Relaxed structures: Hf2TiCN2

In Hf2TiCN2, one Ti atom in 5 was replaced by Sn or W. All runs used one cell of 30 atoms, in which the atoms and the lattice relaxed.

Sn substituting for Ti in Hf2TiCN2 (I4mm), 1 in 5, relaxed in PBEsol (Quantum ESPRESSO):
{"group": "I4", "cell": {"a": 7.111, "c": 13.394}, "sites": [["C", "2a", 0, 0, 0.8329], ["C", "8c", 0.1008, 0.7002, 0.3365], ["Hf", "2a", 0, 0, 0.3378], ["Hf", "2a", 0, 0, 0.6643], ["Hf", "8c", 0.1017, 0.6962, 0.8374], ["Hf", "8c", 0.1026, 0.6963, 0.1667], ["N", "2a", 0, 0, 0.1618], ["N", "2a", 0, 0, 0.5011], ["N", "8c", 0.1, 0.7002, 0.6624], ["N", "8c", 0.1021, 0.6963, 0.0021], ["Sn", "2a", 0, 0, 0.9958], ["Ti", "8c", 0.0953, 0.7141, 0.4965]]}

W substituting for Ti in Hf2TiCN2 (I4mm), 1 in 5, relaxed in PBEsol (Quantum ESPRESSO):
{"group": "I4", "cell": {"a": 7.062, "c": 13.348}, "sites": [["C", "2a", 0, 0, 0.8327], ["C", "8c", 0.1, 0.7003, 0.3368], ["Hf", "2a", 0, 0, 0.3408], ["Hf", "2a", 0, 0, 0.6645], ["Hf", "8c", 0.0998, 0.7004, 0.838], ["Hf", "8c", 0.1004, 0.6998, 0.1657], ["N", "2a", 0, 0, 0.1638], ["N", "2a", 0, 0, 0.5018], ["N", "8c", 0.1005, 0.6988, 0.6619], ["N", "8c", 0.1016, 0.698, 0.0013], ["Ti", "8c", 0.1138, 0.6941, 0.497], ["W", "2a", 0, 0, 0.9937]]}
